ZrRu4Al3 (P4/mmm)

The starting structure is a calculated one from the Alexandria database (agm005922766).

How was it computed?
Our DFT code relaxed the cell in r2SCAN, with our DFT code's soft PAW datasets, plane waves to 500 eV, Gaussian smearing of 0.1 eV. A copy was also relaxed with the hybrid HSE06 (our DFT code) and PBEsol (our DFT code).

Computing times, on virtual CPUs of a shared AMD EPYC server
Method | k-points | One run
r2SCAN (our DFT code) | 9×9×6 | 42 s on 1 CPU
PBEsol (our DFT code) | 9×9×6 | 28 s on 1 CPU
TM (VASP) | 9×9×6 | not given
r2SCAN+rVV10 (our DFT code) | 9×9×6 | 68 s on 2 CPUs
HSE06 (our DFT code) | 7×7×5 | 36 s on 4 CPUs
PBEsol+DMFT (w2dynamics) | 10×10×8 | not given
One run is the wall time to compute the 8-atom cell from scratch, at fixed geometry with those k-points, plus any analysis of its bands, orbitals and charges, which differs between methods. DMFT's k-points and times are for primitive cells, which can have fewer atoms, and one run covers its bands and all the iterations of its loop.

The resistivity is only the part that phonons cause in a perfect, ordered crystal, by the Boltzmann equation with harmonic phonons and no thermal expansion. In tests, half of 74 compounds measured 1.1 to 2 times r2SCAN's value, or 1.2 to 2.1 times PBEsol's, in part from their defects. A quarter measured more, carbides often several times as much, and a few about a third less than was computed. The mean over directions is the inverse of the mean conductivity, and is near a polycrystal's value. HSE06 tends to make a metal's bands too wide and its moments too large, so a GGA is often nearer to measurement.

What does the calculation predict?
Property | r2SCAN | HSE06 | PBEsol
Formation energy (eV/atom) | −0.738 | −0.863 | −0.653
Volume per atom (Å³) | 14.31 | 14.16 | 14.14
Resistivity from phonons at 300 K (mean over directions), in μΩ cm | 15.2 | n/a | 14.7
Bulk modulus (GPa) | n/a | 214 | 212

It has no band gap in r2SCAN, and the states at the Fermi level are mainly Ru d. It has none in HSE06 either. Dynamical mean-field theory (PBEsol+DMFT in w2dynamics; U = 4.7 eV and J = 0.62 eV on Ru d) describes the paramagnet at 600 K. Such results depend on U and J. The paramagnet is a Fermi liquid. It has a mass enhancement of 1.2 and no large unscreened d moment.

What is known of its stability?
At 0 K, r2SCAN finds no imaginary vibration in a supercell of 144 atoms.

Where are the atoms?
{"space_group": "P4/mmm (No. 123)", "abc_angstrom": [4.325, 4.325, 6.119], "angles": [90, 90, 90], "sites": [["Al", "1b", 0, 0, 0.5], ["Al", "1c", 0.5, 0.5, 0], ["Al", "1d", 0.5, 0.5, 0.5], ["Zr", "1a", 0, 0, 0], ["Ru", "4i", 0, 0.5, 0.2628]]}